Relaxed structures: Cu2HgSiTe4

In Cu2HgSiTe4, every Cu atom was replaced by Li, Ag or Au. Each began in the structure of Cu2HgSiTe4, and the atoms and the lattice relaxed within its symmetry.

Cu2HgSiTe4 (I-42m), relaxed in PBE+D3 (CP2K):
{"group": "I-42m", "cell": {"a": 6.168, "c": 11.814}, "sites": [["Cu", "4d", 0, 0.5, 0.25], ["Hg", "2a", 0, 0, 0], ["Si", "2b", 0, 0, 0.5], ["Te", "8i", 0.2292, 0.2292, 0.3646]]}

Li2HgSiTe4 (I-42m), relaxed in PBE+D3 (CP2K):
{"group": "I-42m", "cell": {"a": 6.226, "c": 12.314}, "sites": [["Hg", "2a", 0, 0, 0], ["Li", "4d", 0, 0.5, 0.25], ["Si", "2b", 0, 0, 0.5], ["Te", "8i", 0.2256, 0.2256, 0.3721]]}

Ag2HgSiTe4 (I-42m), relaxed in PBE+D3 (CP2K):
{"group": "I-42m", "cell": {"a": 6.337, "c": 12.484}, "sites": [["Ag", "4d", 0, 0.5, 0.25], ["Hg", "2a", 0, 0, 0], ["Si", "2b", 0, 0, 0.5], ["Te", "8i", 0.2269, 0.2269, 0.3769]]}

Au2HgSiTe4 (I-42m), relaxed in PBE+D3 (CP2K):
{"group": "I-42m", "cell": {"a": 6.38, "c": 12.122}, "sites": [["Au", "4d", 0, 0.5, 0.25], ["Hg", "2a", 0, 0, 0], ["Si", "2b", 0, 0, 0.5], ["Te", "8i", 0.2285, 0.2285, 0.374]]}
